Computed properties of Cs3La2LuS6 (C2/m)

This crystal was modelled from CsLuS2 (R-3m) by replacing 66.7% of the Lu by La in an ordered pattern.

Structure relaxed by PBEsol in a DFT program. Also run on that structure: the hybrid HSE06. Relaxed separately: the machine-learned potential PET-OMat-S and r2SCAN.

Computing times, on virtual CPUs of a shared Intel Xeon (Granite Rapids) server
Method | k-points | One run
PBEsol | 5×5×3 | 2.5 min on 1 CPU
r2SCAN | 5×5×3 | 1.9 min on 1 CPU
HSE06 | 3×3×2 | 6.7 min on 2 CPUs
PET-OMat-S | n/a | under 1 s on 1 CPU
One run is the wall time to compute the 12-atom cell from scratch, at fixed geometry with those k-points, plus any analysis of its bands, orbitals and charges, which differs between methods.

The HSE06 k-mesh misses a band edge, which was reached by a step of 0.27 eV along the PBEsol bands. The formation energy's elemental references include the S8 molecule.

Monoclinic, C2/m (No. 12), with a = 7.230 Å, b = 12.519 Å, c = 8.285 Å, β = 106.9°
S 8j (0.280, 0.3419, 0.315), 4i (0.254, 0, 0.314)
Cs 4g (0, 0.1685, 0), 2b (0, 1/2, 0)
La 4h (0, 0.3335, 1/2)
Lu 2c (0, 0, 1/2)

Cs has 6 S at 3.43 to 3.55 Å; La has 6 S at 2.88 Å; Lu has 6 S at 2.72 Å.

Band gap (eV): PBEsol gives 2.20, HSE06 gives 3.21, r2SCAN gives 2.71
Formation energy (eV/atom): PBEsol gives −1.890, PET-OMat-S gives −1.864, r2SCAN gives −2.159
Volume per atom (Å³): PBEsol gives 29.89, PET-OMat-S gives 31.41, r2SCAN gives 31.18
Bulk modulus (GPa): PBEsol gives 42, PET-OMat-S gives 38
Harmonic-mean hole mass (m_e): PBEsol gives 0.68, r2SCAN gives 0.76
Shear modulus (GPa): PBEsol gives 23, PET-OMat-S gives 21

In PBEsol the gap is indirect; the valence edge is mainly S p.

At 0 K, PBEsol finds no imaginary vibration at the zone centre. Its PBEsol energy of mixing from CsLuS2 and CsLaS2 in the R-3m structure is +11 meV/atom.